Relaxed structures: TiMnRh2

In TiMnRh2, every Ti atom was replaced by Y, Zr or Lu. Each began in the structure of TiMnRh2, and the atoms and the lattice relaxed within its symmetry.

LuMnRh2 (Pmmm), held on the lattice of TiMnRh2, spin-polarized, relaxed in PBEsol (GPAW):
{"group": "Pmmm", "cell": {"a": 3.462, "b": 3.984, "c": 4.002}, "sites": [["Lu", "1a", 0, 0, 0], ["Mn", "1g", 0, 0.5, 0.5], ["Rh", "1d", 0.5, 0, 0.5], ["Rh", "1f", 0.5, 0.5, 0]]}
